Relaxed structures: Al2TeSe

In a sheet of Al2TeSe, one Al atom in 18 (next to 1 Al and 3 Te) was replaced by Sn, Hg or Pb. All runs used one cell of 36 atoms, in which the atoms and the in-plane lattice relaxed.

Sn substituting for Al (next to 1 Al and 3 Te) in a sheet of Al2TeSe, 1 in 18, spin-polarized, relaxed in PBE (GPAW):
36
Lattice="11.8577 0 0 -5.9288 10.2691 0 0 0 18.0101" pbc="T T F"
Te 1.976 3.49 6.43
Te -1.919 10.236 6.43
Te 5.871 10.236 6.43
Te 5.931 3.424 6.467
Te 9.879 3.424 6.467
Te 0.002 6.847 6.49
Te 3.951 6.847 6.49
Te 7.905 6.844 6.467
Te 1.976 10.267 6.49
Al 5.928 1.157 7.844
Al 9.883 1.157 7.844
Al -0.014 4.555 7.844
Al 3.966 4.555 7.844
Al 7.905 4.564 7.838
Al -1.991 7.98 7.844
Al 5.944 7.98 7.844
Al 1.976 7.987 7.851
Sn 1.976 1.141 8.011
Al 5.926 1.164 10.416
Al 9.884 1.164 10.416
Al -0.019 4.55 10.416
Al 3.972 4.55 10.416
Al 7.905 4.564 10.418
Al -1.998 7.978 10.416
Al 1.976 7.987 10.422
Al 5.95 7.978 10.416
Al 1.976 1.141 10.695
Se 7.905 0.007 11.49
Se 5.937 3.428 11.514
Se 9.873 3.428 11.514
Se 1.976 3.462 11.545
Se -0.006 6.843 11.49
Se 3.958 6.843 11.49
Se 7.905 6.836 11.514
Se -1.943 10.25 11.545
Se 5.895 10.25 11.545

Hg substituting for Al (next to 1 Al and 3 Te) in a sheet of Al2TeSe, 1 in 18, relaxed in PBE (GPAW):
36
Lattice="11.7694 0 0 -5.8847 10.1926 0 0 0 18.0101" pbc="T T F"
Te 1.962 3.423 6.305
Te -1.939 10.18 6.305
Te 5.863 10.18 6.305
Te 7.846 0.017 6.483
Te -1.949 3.39 6.5
Te 5.872 3.39 6.5
Te -3.923 6.81 6.5
Te -0.015 6.787 6.483
Te 3.938 6.787 6.483
Al 5.799 1.086 7.827
Al 9.894 1.086 7.827
Al 0.084 4.479 7.827
Al 3.839 4.479 7.827
Al 1.962 7.928 7.832
Al -1.964 8.026 7.827
Al 5.887 8.026 7.827
Al 7.846 4.53 7.855
Hg 1.962 1.133 8.184
Al 5.844 1.11 10.418
Al 9.849 1.11 10.418
Al 0.04 4.506 10.418
Al 3.883 4.506 10.418
Al 7.846 4.53 10.417
Al 1.962 7.928 10.404
Al -1.963 7.974 10.418
Al 5.886 7.974 10.418
Al 1.962 1.133 10.687
Se 7.846 0.007 11.483
Se -1.95 3.391 11.489
Se 5.873 3.391 11.489
Se -3.923 6.808 11.489
Se -0.006 6.791 11.483
Se 3.93 6.791 11.483
Se 1.962 3.44 11.658
Se -1.924 10.171 11.658
Se 5.848 10.171 11.658

Pb substituting for Al (next to 1 Al and 3 Te) in a sheet of Al2TeSe, 1 in 18, spin-polarized, relaxed in PBE (GPAW):
36
Lattice="11.9357 0 0 -5.9678 10.3366 0 0 0 18.0101" pbc="T T F"
Te 1.989 3.63 6.304
Te -1.83 10.245 6.304
Te 5.808 10.245 6.304
Te 7.957 0.009 6.522
Te -1.977 3.439 6.537
Te 5.956 3.439 6.537
Te -3.979 6.905 6.537
Te -0.008 6.886 6.522
Te 3.987 6.886 6.522
Al 5.937 1.112 7.832
Al 9.978 1.112 7.832
Al 0.047 4.585 7.832
Al 3.931 4.585 7.832
Al 7.957 4.594 7.85
Al 1.989 8.04 7.84
Al -1.973 8.085 7.832
Al 5.952 8.085 7.832
Pb 1.989 1.149 7.895
Al 5.948 1.132 10.425
Al 9.966 1.132 10.425
Al 0.024 4.585 10.425
Al 3.955 4.585 10.425
Al 7.957 4.594 10.416
Al 1.989 8.04 10.413
Al -1.985 8.065 10.425
Al 5.963 8.065 10.425
Al 1.989 1.149 10.784
Se 7.957 0.006 11.48
Se -1.982 3.441 11.475
Se 5.96 3.441 11.475
Se -3.979 6.9 11.475
Se -0.005 6.888 11.48
Se 3.983 6.888 11.48
Se 1.989 3.533 11.638
Se -1.913 10.293 11.638
Se 5.892 10.293 11.638
